Relaxed structures: BN

Biaxial strain was applied to BN in the (10-10) plane. Positive strain is tensile. The atoms and the rest of the lattice relaxed, so that the only stress is the imposed one.

BN (P63mc), -1.2% biaxial strain in the (10-10) plane, relaxed in PBEsol (Quantum ESPRESSO):
{"group": "Cmc2_1", "cell": {"a": 2.512, "b": 4.415, "c": 4.154}, "sites": [["B", "4a", 0, 0.3333, 0.5002], ["N", "4a", 0, 0.3341, 0.8748]]}

BN (P63mc), -1.2% biaxial strain in the (10-10) plane, relaxed in PBE (GPAW):
{"group": "Cmc2_1", "cell": {"a": 2.523, "b": 4.433, "c": 4.172}, "sites": [["B", "4a", 0, 0.3332, 0.5002], ["N", "4a", 0, 0.334, 0.8748]]}

BN (P63mc), -1.2% biaxial strain in the (10-10) plane, relaxed in r2SCAN (VASP):
{"group": "Cmc2_1", "cell": {"a": 2.516, "b": 4.421, "c": 4.161}, "sites": [["B", "4a", 0, 0.3332, 0.5002], ["N", "4a", 0, 0.334, 0.8748]]}

BN (P63mc), -2.4% biaxial strain in the (10-10) plane, relaxed in PBEsol (Quantum ESPRESSO):
{"group": "Cmc2_1", "cell": {"a": 2.481, "b": 4.427, "c": 4.104}, "sites": [["B", "4a", 0, 0.3334, 0.5001], ["N", "4a", 0, 0.3349, 0.8749]]}

BN (P63mc), -2.4% biaxial strain in the (10-10) plane, relaxed in PBE (GPAW):
{"group": "Cmc2_1", "cell": {"a": 2.492, "b": 4.445, "c": 4.121}, "sites": [["B", "4a", 0, 0.3332, 0.5001], ["N", "4a", 0, 0.3348, 0.8749]]}

BN (P63mc), -2.4% biaxial strain in the (10-10) plane, relaxed in r2SCAN (VASP):
{"group": "Cmc2_1", "cell": {"a": 2.485, "b": 4.433, "c": 4.111}, "sites": [["B", "4a", 0, 0.3331, 0.5002], ["N", "4a", 0, 0.3347, 0.8748]]}

BN (P63mc), -3.6% biaxial strain in the (10-10) plane, relaxed in PBEsol (Quantum ESPRESSO):
{"group": "Cmc2_1", "cell": {"a": 2.451, "b": 4.44, "c": 4.053}, "sites": [["B", "4a", 0, 0.3335, 0.4999], ["N", "4a", 0, 0.3357, 0.8751]]}

BN (P63mc), -3.6% biaxial strain in the (10-10) plane, relaxed in PBE (GPAW):
{"group": "Cmc2_1", "cell": {"a": 2.461, "b": 4.458, "c": 4.07}, "sites": [["B", "4a", 0, 0.3333, 0.4999], ["N", "4a", 0, 0.3356, 0.8751]]}

BN (P63mc), -3.6% biaxial strain in the (10-10) plane, relaxed in r2SCAN (VASP):
{"group": "Cmc2_1", "cell": {"a": 2.455, "b": 4.445, "c": 4.06}, "sites": [["B", "4a", 0, 0.3331, 0.5], ["N", "4a", 0, 0.3355, 0.875]]}

BN (P63mc), -3.6% biaxial strain in the (10-10) plane, other dimensions held, relaxed in PBEsol (Quantum ESPRESSO):
{"group": "Cmc2_1", "cell": {"a": 2.451, "b": 4.403, "c": 4.053}, "sites": [["B", "4a", 0, 0.3335, 0.5], ["N", "4a", 0, 0.3354, 0.875]]}

BN (P63mc), -3.6% biaxial strain in the (10-10) plane, other dimensions held, relaxed in PBE (GPAW):
{"group": "Cmc2_1", "cell": {"a": 2.461, "b": 4.422, "c": 4.07}, "sites": [["B", "4a", 0, 0.3334, 0.5], ["N", "4a", 0, 0.3353, 0.875]]}

BN (P63mc), -3.6% biaxial strain in the (10-10) plane, other dimensions held, relaxed in r2SCAN (VASP):
{"group": "Cmc2_1", "cell": {"a": 2.455, "b": 4.411, "c": 4.06}, "sites": [["B", "4a", 0, 0.3333, 0.5001], ["N", "4a", 0, 0.3352, 0.8749]]}
